Relaxed structures: Ag3Sn

Biaxial strain was applied to Ag3Sn in the (001) plane. Positive strain is tensile. The atoms and the rest of the lattice relaxed, so that the only stress is the imposed one.

Ag3Sn (Pmmn), relaxed in SCAN+rVV10 (VASP):
{"group": "Pmmn", "origin": 2, "cell": {"a": 4.77, "b": 5.942, "c": 5.173}, "sites": [["Ag", "2a", 0.25, 0.25, 0.1739], ["Ag", "4e", 0.25, 0.0009, 0.6616], ["Sn", "2b", 0.25, 0.75, 0.1695]]}

Ag3Sn (Pmmn), -2% biaxial strain in the (001) plane, relaxed in r2SCAN (our DFT code):
{"group": "Pmmn", "origin": 2, "cell": {"a": 4.725, "b": 5.885, "c": 5.343}, "sites": [["Ag", "2a", 0.25, 0.25, 0.1742], ["Ag", "4e", 0.25, 0.0011, 0.6598], ["Sn", "2b", 0.25, 0.75, 0.1642]]}

Ag3Sn (Pmmn), -2% biaxial strain in the (001) plane, relaxed in PBEsol (our DFT code):
{"group": "Pmmn", "origin": 2, "cell": {"a": 4.674, "b": 5.8, "c": 5.289}, "sites": [["Ag", "2a", 0.25, 0.25, 0.1745], ["Ag", "4e", 0.25, 0.0012, 0.6594], ["Sn", "2b", 0.25, 0.75, 0.1615]]}

Ag3Sn (Pmmn), -2% biaxial strain in the (001) plane, relaxed in SCAN+rVV10 (VASP):
{"group": "Pmmn", "origin": 2, "cell": {"a": 4.674, "b": 5.823, "c": 5.303}, "sites": [["Ag", "2a", 0.25, 0.25, 0.1732], ["Ag", "4e", 0.25, 0.0014, 0.6596], ["Sn", "2b", 0.25, 0.75, 0.1631]]}

Ag3Sn (Pmmn), -2% biaxial strain in the (001) plane, relaxed in HSE06 (our DFT code):
{"group": "Pmmn", "origin": 2, "cell": {"a": 4.686, "b": 5.975, "c": 5.346}, "sites": [["Ag", "2a", 0.25, 0.25, 0.17], ["Ag", "4e", 0.25, 0.0015, 0.6626], ["Sn", "2b", 0.25, 0.75, 0.1687]]}

Ag3Sn (Pmmn), -1% biaxial strain in the (001) plane, relaxed in r2SCAN (our DFT code):
{"group": "Pmmn", "origin": 2, "cell": {"a": 4.773, "b": 5.945, "c": 5.266}, "sites": [["Ag", "2a", 0.25, 0.25, 0.1734], ["Ag", "4e", 0.25, 0.001, 0.6616], ["Sn", "2b", 0.25, 0.75, 0.1674]]}

Ag3Sn (Pmmn), -1% biaxial strain in the (001) plane, relaxed in PBEsol (our DFT code):
{"group": "Pmmn", "origin": 2, "cell": {"a": 4.722, "b": 5.859, "c": 5.213}, "sites": [["Ag", "2a", 0.25, 0.25, 0.1737], ["Ag", "4e", 0.25, 0.0012, 0.6613], ["Sn", "2b", 0.25, 0.75, 0.165]]}

Ag3Sn (Pmmn), -1% biaxial strain in the (001) plane, relaxed in SCAN+rVV10 (VASP):
{"group": "Pmmn", "origin": 2, "cell": {"a": 4.722, "b": 5.882, "c": 5.238}, "sites": [["Ag", "2a", 0.25, 0.25, 0.1736], ["Ag", "4e", 0.25, 0.0008, 0.6623], ["Sn", "2b", 0.25, 0.75, 0.1689]]}

Ag3Sn (Pmmn), -1% biaxial strain in the (001) plane, relaxed in HSE06 (our DFT code):
{"group": "Pmmn", "origin": 2, "cell": {"a": 4.733, "b": 6.036, "c": 5.288}, "sites": [["Ag", "2a", 0.25, 0.25, 0.1707], ["Ag", "4e", 0.25, 0.0014, 0.6641], ["Sn", "2b", 0.25, 0.75, 0.1711]]}

Ag3Sn (Pmmn), +1% biaxial strain in the (001) plane, relaxed in r2SCAN (our DFT code):
{"group": "Pmmn", "origin": 2, "cell": {"a": 4.869, "b": 6.065, "c": 5.143}, "sites": [["Ag", "2a", 0.25, 0.25, 0.1732], ["Ag", "4e", 0.25, 0.0008, 0.6646], ["Sn", "2b", 0.25, 0.75, 0.172]]}

Ag3Sn (Pmmn), +1% biaxial strain in the (001) plane, relaxed in PBEsol (our DFT code):
{"group": "Pmmn", "origin": 2, "cell": {"a": 4.817, "b": 5.978, "c": 5.089}, "sites": [["Ag", "2a", 0.25, 0.25, 0.1737], ["Ag", "4e", 0.25, 0.0011, 0.6645], ["Sn", "2b", 0.25, 0.75, 0.1701]]}

Ag3Sn (Pmmn), +1% biaxial strain in the (001) plane, relaxed in SCAN+rVV10 (VASP):
{"group": "Pmmn", "origin": 2, "cell": {"a": 4.817, "b": 6.001, "c": 5.117}, "sites": [["Ag", "2a", 0.25, 0.25, 0.1747], ["Ag", "4e", 0.25, 0.0014, 0.6617], ["Sn", "2b", 0.25, 0.75, 0.1696]]}

Ag3Sn (Pmmn), +1% biaxial strain in the (001) plane, relaxed in HSE06 (our DFT code):
{"group": "Pmmn", "origin": 2, "cell": {"a": 4.829, "b": 6.158, "c": 5.176}, "sites": [["Ag", "2a", 0.25, 0.25, 0.1715], ["Ag", "4e", 0.25, 0.0011, 0.6666], ["Sn", "2b", 0.25, 0.75, 0.1746]]}

Ag3Sn (Pmmn), +2% biaxial strain in the (001) plane, relaxed in r2SCAN (our DFT code):
{"group": "Pmmn", "origin": 2, "cell": {"a": 4.917, "b": 6.125, "c": 5.087}, "sites": [["Ag", "2a", 0.25, 0.25, 0.1735], ["Ag", "4e", 0.25, 0.0007, 0.666], ["Sn", "2b", 0.25, 0.75, 0.174]]}

Ag3Sn (Pmmn), +2% biaxial strain in the (001) plane, relaxed in PBEsol (our DFT code):
{"group": "Pmmn", "origin": 2, "cell": {"a": 4.865, "b": 6.037, "c": 5.033}, "sites": [["Ag", "2a", 0.25, 0.25, 0.1741], ["Ag", "4e", 0.25, 0.001, 0.666], ["Sn", "2b", 0.25, 0.75, 0.1721]]}

Ag3Sn (Pmmn), +2% biaxial strain in the (001) plane, relaxed in LDA (VASP):
{"group": "Pmmn", "origin": 2, "cell": {"a": 4.806, "b": 5.969, "c": 4.976}, "sites": [["Ag", "2a", 0.25, 0.25, 0.1743], ["Ag", "4e", 0.25, 0.0011, 0.6655], ["Sn", "2b", 0.25, 0.75, 0.1718]]}

Ag3Sn (Pmmn), +2% biaxial strain in the (001) plane, relaxed in SCAN+rVV10 (VASP):
{"group": "Pmmn", "origin": 2, "cell": {"a": 4.865, "b": 6.06, "c": 5.064}, "sites": [["Ag", "2a", 0.25, 0.25, 0.1745], ["Ag", "4e", 0.25, 0.0021, 0.6622], ["Sn", "2b", 0.25, 0.75, 0.1711]]}

Ag3Sn (Pmmn), +2% biaxial strain in the (001) plane, relaxed in HSE06 (our DFT code):
{"group": "Pmmn", "origin": 2, "cell": {"a": 4.877, "b": 6.219, "c": 5.121}, "sites": [["Ag", "2a", 0.25, 0.25, 0.172], ["Ag", "4e", 0.25, 0.0008, 0.6673], ["Sn", "2b", 0.25, 0.75, 0.1753]]}

Ag3Sn (Pmmn), +2% biaxial strain in the (001) plane, other dimensions held, relaxed in r2SCAN (our DFT code):
{"group": "Pmmn", "origin": 2, "cell": {"a": 4.917, "b": 6.125, "c": 5.202}, "sites": [["Ag", "2a", 0.25, 0.25, 0.1739], ["Ag", "4e", 0.25, 0.0008, 0.6639], ["Sn", "2b", 0.25, 0.75, 0.1719]]}

Ag3Sn (Pmmn), +2% biaxial strain in the (001) plane, other dimensions held, relaxed in PBEsol (our DFT code):
{"group": "Pmmn", "origin": 2, "cell": {"a": 4.865, "b": 6.037, "c": 5.148}, "sites": [["Ag", "2a", 0.25, 0.25, 0.1747], ["Ag", "4e", 0.25, 0.0011, 0.6641], ["Sn", "2b", 0.25, 0.75, 0.1698]]}

Ag3Sn (Pmmn), +2% biaxial strain in the (001) plane, other dimensions held, relaxed in SCAN+rVV10 (VASP):
{"group": "Pmmn", "origin": 2, "cell": {"a": 4.865, "b": 6.06, "c": 5.175}, "sites": [["Ag", "2a", 0.25, 0.25, 0.1768], ["Ag", "4e", 0.25, 0.001, 0.6618], ["Sn", "2b", 0.25, 0.75, 0.1702]]}

Ag3Sn (Pmmn), +2% biaxial strain in the (001) plane, other dimensions held, relaxed in HSE06 (our DFT code):
{"group": "Pmmn", "origin": 2, "cell": {"a": 4.877, "b": 6.219, "c": 5.233}, "sites": [["Ag", "2a", 0.25, 0.25, 0.1718], ["Ag", "4e", 0.25, 0.0012, 0.6661], ["Sn", "2b", 0.25, 0.75, 0.1743]]}
